Relaxed structures: Pd3S

Superlattices of Pd3S and Pd3Se were built with (001) interfaces. Each has n planes of S and then n of Se, and n was varied. Each stands free: its atoms and lattice relaxed, so the two kinds of layer share one in-plane lattice. The two pure crystals are given unstrained, in the same structure.

Pd3S (Cmcm), relaxed in r2SCAN:
{"group": "Cmcm", "cell": {"a": 7.36, "b": 5.351, "c": 6.41}, "sites": [["Pd", "4a", 0, 0, 0], ["Pd", "8g", 0.1943, 0.3451, 0.25], ["S", "4c", 0, 0.3083, 0.75]]}

Pd3S (Cmcm), relaxed in r2SCAN+SOC:
{"group": "Cmcm", "cell": {"a": 7.365, "b": 5.353, "c": 6.402}, "sites": [["Pd", "4a", 0, 0, 0], ["Pd", "8g", 0.1944, 0.345, 0.25], ["S", "4c", 0, 0.3086, 0.75]]}

Pd3S (Cmcm), relaxed in HSE06:
{"group": "Cmcm", "cell": {"a": 7.36, "b": 5.333, "c": 6.384}, "sites": [["Pd", "4a", 0, 0, 0], ["Pd", "8g", 0.1947, 0.3525, 0.25], ["S", "4c", 0, 0.3049, 0.75]]}

Pd3S (Cmcm), relaxed in HISS:
{"group": "Cmcm", "cell": {"a": 7.382, "b": 5.312, "c": 6.369}, "sites": [["Pd", "4a", 0, 0, 0], ["Pd", "8g", 0.1949, 0.3556, 0.25], ["S", "4c", 0, 0.3045, 0.75]]}

Pd6SeS (Amm2), 1 + 1 superlattice, relaxed in PBEsol:
{"group": "Amm2", "cell": {"a": 6.053, "b": 7.537, "c": 5.455}, "sites": [["Pd", "4c", 0.2569, 0, 0.0097], ["Pd", "4d", 0, 0.1972, 0.327], ["Pd", "4e", 0.5, 0.1965, 0.6601], ["S", "2b", 0.5, 0, 0.3299], ["Se", "2a", 0, 0, 0.6766]]}

Pd6SeS (Amm2), 1 + 1 superlattice, relaxed in r2SCAN+SOC:
{"group": "Amm2", "cell": {"a": 6.333, "b": 7.547, "c": 5.446}, "sites": [["Pd", "4c", 0.2579, 0, 0.0094], ["Pd", "4d", 0, 0.1939, 0.326], ["Pd", "4e", 0.5, 0.196, 0.6597], ["S", "2b", 0.5, 0, 0.3249], ["Se", "2a", 0, 0, 0.6849]]}

Pd6SeS (Amm2), 1 + 1 superlattice, relaxed in HSE06:
{"group": "Amm2", "cell": {"a": 6.294, "b": 7.542, "c": 5.433}, "sites": [["Pd", "4c", 0.2574, 0, 0.01], ["Pd", "4d", 0, 0.1952, 0.3341], ["Pd", "4e", 0.5, 0.1957, 0.6509], ["S", "2b", 0.5, 0, 0.3219], ["Se", "2a", 0, 0, 0.6882]]}

Pd6SeS (Amm2), 1 + 1 superlattice, relaxed in HISS:
{"group": "Amm2", "cell": {"a": 6.301, "b": 7.552, "c": 5.408}, "sites": [["Pd", "4c", 0.2425, 0, 0.9897], ["Pd", "4d", 0, 0.1957, 0.3523], ["Pd", "4e", 0.5, 0.1953, 0.6635], ["S", "2a", 0, 0, 0.6788], ["Se", "2b", 0.5, 0, 0.3101]]}

Pd6SeS (C2/m), 2 + 2 superlattice, relaxed in PBEsol:
{"group": "C2/m", "cell": {"a": 5.455, "b": 7.548, "c": 12.085, "beta": 90.17}, "sites": [["Pd", "2a", 0, 0, 0], ["Pd", "2c", 0, 0, 0.5], ["Pd", "4i", 0.0013, 0, 0.743], ["Pd", "8j", 0.1506, 0.3033, 0.6222], ["Pd", "8j", 0.1816, 0.3024, 0.1271], ["S", "4i", 0.1793, 0.5, 0.3786], ["Se", "4i", 0.1669, 0.5, 0.8705]]}

Pd6SeS (C2/m), 2 + 2 superlattice, relaxed in r2SCAN+SOC:
{"group": "C2/m", "cell": {"a": 5.446, "b": 7.557, "c": 12.645, "beta": 90.1}, "sites": [["Pd", "2a", 0, 0, 0], ["Pd", "2c", 0, 0, 0.5], ["Pd", "4i", 0.0003, 0, 0.7579], ["Pd", "8j", 0.1494, 0.3039, 0.1215], ["Pd", "8j", 0.1829, 0.3055, 0.6283], ["S", "4i", 0.1853, 0.5, 0.8789], ["Se", "4i", 0.1743, 0.5, 0.3707]]}

Pd6SeS (C2/m), 2 + 2 superlattice, relaxed in HSE06:
{"group": "C2/m", "cell": {"a": 5.43, "b": 7.557, "c": 12.568, "beta": 90.09}, "sites": [["Pd", "2a", 0, 0, 0], ["Pd", "2c", 0, 0, 0.5], ["Pd", "4i", 0.0004, 0, 0.2575], ["Pd", "8j", 0.1401, 0.3044, 0.6219], ["Pd", "8j", 0.1751, 0.304, 0.1281], ["S", "4i", 0.1889, 0.5, 0.3786], ["Se", "4i", 0.1766, 0.5, 0.8709]]}

Pd6SeS (C2/m), 2 + 2 superlattice, relaxed in HISS:
{"group": "C2/m", "cell": {"a": 5.404, "b": 7.568, "c": 12.587, "beta": 90.07}, "sites": [["Pd", "2a", 0, 0, 0], ["Pd", "2c", 0, 0, 0.5], ["Pd", "4i", 0.0008, 0, 0.7575], ["Pd", "8j", 0.1368, 0.3045, 0.1218], ["Pd", "8j", 0.1729, 0.3039, 0.6282], ["S", "4i", 0.1898, 0.5, 0.8786], ["Se", "4i", 0.1779, 0.5, 0.371]]}

Pd3Se (Cmcm), relaxed in r2SCAN+SOC:
{"group": "Cmcm", "cell": {"a": 7.691, "b": 5.587, "c": 6.202}, "sites": [["Pd", "4a", 0, 0, 0], ["Pd", "8g", 0.1978, 0.3222, 0.25], ["Se", "4c", 0, 0.331, 0.75]]}

Pd3Se (Cmcm), relaxed in HSE06:
{"group": "Cmcm", "cell": {"a": 7.667, "b": 5.58, "c": 6.167}, "sites": [["Pd", "4a", 0, 0, 0], ["Pd", "8g", 0.1983, 0.3311, 0.25], ["Se", "4c", 0, 0.3275, 0.75]]}

Pd3Se (Cmcm), relaxed in HISS:
{"group": "Cmcm", "cell": {"a": 7.663, "b": 5.551, "c": 6.194}, "sites": [["Pd", "4a", 0, 0, 0], ["Pd", "8g", 0.1984, 0.334, 0.25], ["Se", "4c", 0, 0.3258, 0.75]]}
